Relaxed structures: Ge2Si5C

The amount of Ga in Ge2Si5C was varied, by putting it in place of one Si atom (site 3 of 5) in cells of 32 and 8 atoms. In each cell the atoms and the lattice relaxed.

Ga substituting for Si (site 3 of 5) in Ge2Si5C (P3m1), 5% Ga, relaxed in r2SCAN (VASP):
{"group": "P3m1", "cell": {"a": 7.413, "c": 12.363}, "sites": [["C", "1c", "2/3", "1/3", 0.8352], ["C", "3d", 0.1672, 0.3344, 0.8363], ["Ga", "1a", 0, 0, 0.3335], ["Ge", "1b", "1/3", "2/3", 0.4149], ["Ge", "1b", "1/3", "2/3", 0.8878], ["Ge", "3d", 0.3325, 0.1663, 0.4181], ["Ge", "3d", 0.3362, 0.1681, 0.8866], ["Si", "1a", 0, 0, 0.1432], ["Si", "1b", "1/3", "2/3", 0.0833], ["Si", "1b", "1/3", "2/3", 0.6078], ["Si", "1c", "2/3", "1/3", 0.6809], ["Si", "3d", 0.167, 0.334, 0.6807], ["Si", "3d", 0.334, 0.167, 0.6089], ["Si", "3d", 0.335, 0.1675, 0.0805], ["Si", "3d", 0.5004, 0.0008, 0.151], ["Si", "3d", 0.5013, 0.0025, 0.3424]]}

Ga substituting for Si (site 3 of 5) in Ge2Si5C (P3m1), 5% Ga, relaxed in PBEsol (VASP):
{"group": "P3m1", "cell": {"a": 7.39, "c": 12.367}, "sites": [["C", "1c", "2/3", "1/3", 0.8357], ["C", "3d", 0.1672, 0.3344, 0.8373], ["Ga", "1a", 0, 0, 0.3318], ["Ge", "1b", "1/3", "2/3", 0.415], ["Ge", "1b", "1/3", "2/3", 0.8871], ["Ge", "3d", 0.3309, 0.1654, 0.4186], ["Ge", "3d", 0.3363, 0.1682, 0.8857], ["Si", "1a", 0, 0, 0.1421], ["Si", "1b", "1/3", "2/3", 0.0825], ["Si", "1b", "1/3", "2/3", 0.6078], ["Si", "1c", "2/3", "1/3", 0.6815], ["Si", "3d", 0.1671, 0.3342, 0.6817], ["Si", "3d", 0.3337, 0.1668, 0.6092], ["Si", "3d", 0.3358, 0.1679, 0.0794], ["Si", "3d", 0.5004, 0.0008, 0.1512], ["Si", "3d", 0.5016, 0.0033, 0.3423]]}

Ga substituting for Si (site 3 of 5) in Ge2Si5C (P3m1), 20% Ga, relaxed in r2SCAN (VASP):
8
Lattice="3.6709 0 0 -1.8355 3.1791 0 0 0 12.675" pbc="T T T"
Si 0 2.119 0.963
Si 1.835 1.06 1.819
Ga 1.835 1.06 4.208
Ge 0 2.119 5.419
Si 0 2.119 7.768
Si 0 0 8.685
C 0 0 10.599
Ge 0 2.119 11.24

Ga substituting for Si (site 3 of 5) in Ge2Si5C (P3m1), 20% Ga, relaxed in PBEsol (VASP):
8
Lattice="3.6543 0 0 -1.8271 3.1647 0 0 0 12.7005" pbc="T T T"
Si 0 2.11 0.948
Si 1.827 1.055 1.823
Ga 1.827 1.055 4.206
Ge 0 2.11 5.437
Si 0 2.11 7.786
Si 0 0 8.72
C 0 0 10.632
Ge 0 2.11 11.252
